Relaxed structures: YOCl

Shear strain was applied to YOCl between [001] and [100]. The strain is the decrease of the right angle between them, in hundredths of a radian. Only the atoms relaxed in the strained cells.

YOCl (P4/nmm), +1.12% shear strain between [001] and [100], relaxed in PBE (VASP):
{"group": "P2_1/m", "cell": {"a": 3.909, "b": 3.909, "c": 6.757, "beta": 90.64}, "sites": [["Cl", "2e", 0.251, 0.75, 0.6295], ["O", "2e", 0.2496, 0.25, 0], ["Y", "2e", 0.2534, 0.75, 0.1652]]}

YOCl (P4/nmm), +1.12% shear strain between [001] and [100], relaxed in LDA (our DFT code):
{"group": "P2_1/m", "cell": {"a": 3.825, "b": 3.825, "c": 6.486, "beta": 90.64}, "sites": [["Cl", "2e", 0.2504, 0.75, 0.6262], ["O", "2e", 0.2497, 0.25, 0], ["Y", "2e", 0.253, 0.75, 0.1707]]}

YOCl (P4/nmm), +1.12% shear strain between [001] and [100], relaxed in r2SCAN (our DFT code):
{"group": "P2_1/m", "cell": {"a": 3.889, "b": 3.889, "c": 6.715, "beta": 90.64}, "sites": [["Cl", "2e", 0.2507, 0.75, 0.6303], ["O", "2e", 0.2496, 0.25, 0], ["Y", "2e", 0.2532, 0.75, 0.166]]}

YOCl (P4/nmm), +2.25% shear strain between [001] and [100], relaxed in PBE (VASP):
{"group": "P2_1/m", "cell": {"a": 3.909, "b": 3.909, "c": 6.757, "beta": 91.29}, "sites": [["Cl", "2e", 0.252, 0.75, 0.6294], ["O", "2e", 0.2492, 0.25, 0.9999], ["Y", "2e", 0.2568, 0.75, 0.1652]]}

YOCl (P4/nmm), +2.25% shear strain between [001] and [100], relaxed in LDA (our DFT code):
{"group": "P2_1/m", "cell": {"a": 3.825, "b": 3.825, "c": 6.486, "beta": 91.29}, "sites": [["Cl", "2e", 0.2509, 0.75, 0.6261], ["O", "2e", 0.2495, 0.25, 0.9999], ["Y", "2e", 0.2561, 0.75, 0.1707]]}

YOCl (P4/nmm), +2.25% shear strain between [001] and [100], relaxed in r2SCAN (our DFT code):
{"group": "P2_1/m", "cell": {"a": 3.889, "b": 3.889, "c": 6.715, "beta": 91.29}, "sites": [["Cl", "2e", 0.2513, 0.75, 0.6302], ["O", "2e", 0.2493, 0.25, 0.9999], ["Y", "2e", 0.2564, 0.75, 0.166]]}

YOCl (P4/nmm), +3.38% shear strain between [001] and [100], relaxed in PBE (VASP):
{"group": "P2_1/m", "cell": {"a": 3.909, "b": 3.909, "c": 6.758, "beta": 91.94}, "sites": [["Cl", "2e", 0.2529, 0.75, 0.6291], ["O", "2e", 0.2488, 0.25, 0.9997], ["Y", "2e", 0.2602, 0.75, 0.1652]]}

YOCl (P4/nmm), +3.38% shear strain between [001] and [100], relaxed in LDA (our DFT code):
{"group": "P2_1/m", "cell": {"a": 3.825, "b": 3.825, "c": 6.487, "beta": 91.94}, "sites": [["Cl", "2e", 0.2514, 0.75, 0.6259], ["O", "2e", 0.2492, 0.25, 0.9998], ["Y", "2e", 0.2592, 0.75, 0.1707]]}

YOCl (P4/nmm), +3.38% shear strain between [001] and [100], relaxed in r2SCAN (our DFT code):
{"group": "P2_1/m", "cell": {"a": 3.889, "b": 3.889, "c": 6.716, "beta": 91.94}, "sites": [["Cl", "2e", 0.252, 0.75, 0.63], ["O", "2e", 0.2489, 0.25, 0.9997], ["Y", "2e", 0.2596, 0.75, 0.166]]}
